Relaxed structures: Ru5NiAl6

In Ru5NiAl6, every Ni atom was replaced by Co or Rh. Each began in the structure of Ru5NiAl6, and the atoms and the lattice relaxed within its symmetry.

Ru5CoAl6 (P4/mmm), relaxed in r2SCAN:
{"group": "P4/mmm", "cell": {"a": 2.962, "c": 17.745}, "sites": [["Al", "2g", 0, 0, 0.0845], ["Al", "2g", 0, 0, 0.2539], ["Al", "2g", 0, 0, 0.4209], ["Co", "1d", 0.5, 0.5, 0.5], ["Ru", "1c", 0.5, 0.5, 0], ["Ru", "2h", 0.5, 0.5, 0.169], ["Ru", "2h", 0.5, 0.5, 0.3389]]}

Ru5CoAl6 (P4/mmm), relaxed in PBEsol:
{"group": "P4/mmm", "cell": {"a": 2.959, "c": 17.686}, "sites": [["Al", "2g", 0, 0, 0.0844], ["Al", "2g", 0, 0, 0.2537], ["Al", "2g", 0, 0, 0.421], ["Co", "1d", 0.5, 0.5, 0.5], ["Ru", "1c", 0.5, 0.5, 0], ["Ru", "2h", 0.5, 0.5, 0.1689], ["Ru", "2h", 0.5, 0.5, 0.3388]]}

Ru5RhAl6 (P4/mmm), relaxed in PBEsol:
{"group": "P4/mmm", "cell": {"a": 2.976, "c": 17.841}, "sites": [["Al", "2g", 0, 0, 0.0833], ["Al", "2g", 0, 0, 0.25], ["Al", "2g", 0, 0, 0.4148], ["Rh", "1d", 0.5, 0.5, 0.5], ["Ru", "1c", 0.5, 0.5, 0], ["Ru", "2h", 0.5, 0.5, 0.1664], ["Ru", "2h", 0.5, 0.5, 0.3334]]}
